Be2Al2Si2P5N (P1)

Be2Al2Si2P5N was built from BeAlSiN3 (Cc) by replacing 83.3% of the N by P in an ordered pattern.

How was it computed?
We optimised the atoms and lattice with plane-wave r2SCAN in our DFT code. We then ran G0W0@r2SCAN (VASP) on the result.

Computing times, on virtual CPUs of a shared AMD EPYC server
Method | k-points | One run
r2SCAN (our DFT code) | 6×6×5 | 1.9 min on 1 CPU
r2SCAN+D3(BJ) (our DFT code) | 6×6×5 | 62 s on 1 CPU
DD-r2SCANH (our DFT code) | 3×3×3 | 64 s on 1 CPU
HSE06 (our DFT code) | 3×3×3 | 63 s on 1 CPU
G0W0@r2SCAN (VASP) | 3×3×3 | not given
evGW0@r2SCAN (VASP) | 3×3×3 | not given
One run is the wall time to compute the 12-atom cell from scratch, at fixed geometry with those k-points, plus any analysis of its bands, orbitals and charges, which differs between methods. One run of DD-r2SCANH (our DFT code) leaves out the run for its permittivity. Semilocal runs correct the energies, forces and stresses of HSE06 (our DFT code) for a coarse k-mesh, and a single run's time leaves them out.

The G0W0@r2SCAN gap is rough, as its basis and k-mesh aren't fully converged. The formation energy's elemental references include orthorhombic P.

Where are the atoms?
data_Be2Al2Si2P5N
_symmetry_space_group_name_H-M 'P1'
_symmetry_Int_Tables_number 1
_cell_length_a 6.166
_cell_length_b 6.166
_cell_length_c 6.787
_cell_angle_alpha 63.25
_cell_angle_beta 63.64
_cell_angle_gamma 60.31
loop_
_atom_site_label
_atom_site_fract_x
_atom_site_fract_y
_atom_site_fract_z
Be1 0.0955 0.976 0.9836
Be2 0.9111 0.0671 0.5262
P1 0.4326 0.6473 0.865
P2 0.6444 0.4128 0.3759
P3 0.2597 0.1405 0.3705
N1 0.148 0.2969 0.8528
P4 0.7912 0.9738 0.8884
P5 0.9879 0.8015 0.3688
Al1 0.6027 0.7521 0.4665
Al2 0.7945 0.5514 0.9708
Si1 0.3818 0.2689 0.974
Si2 0.2456 0.4067 0.5268

What is known of its stability?
At 0 K, r2SCAN finds no imaginary vibration at the zone centre. Its r2SCAN energy of mixing from BeAlSiN3 and BeAlSiP3 in the Cc structure is +157 meV/atom.

What does the calculation predict?
Property | Method and value
Band gap (eV) | r2SCAN gives 1.25, G0W0@r2SCAN gives 1.90
Formation energy (eV/atom) | r2SCAN gives −0.514
Volume per atom (Å³) | r2SCAN gives 15.99
Mean static permittivity | r2SCAN gives 11.4

In r2SCAN the gap is indirect; the valence edge is mainly P p. The self-consistent evGW0@r2SCAN in the program VASP gives a band gap of 1.92 eV.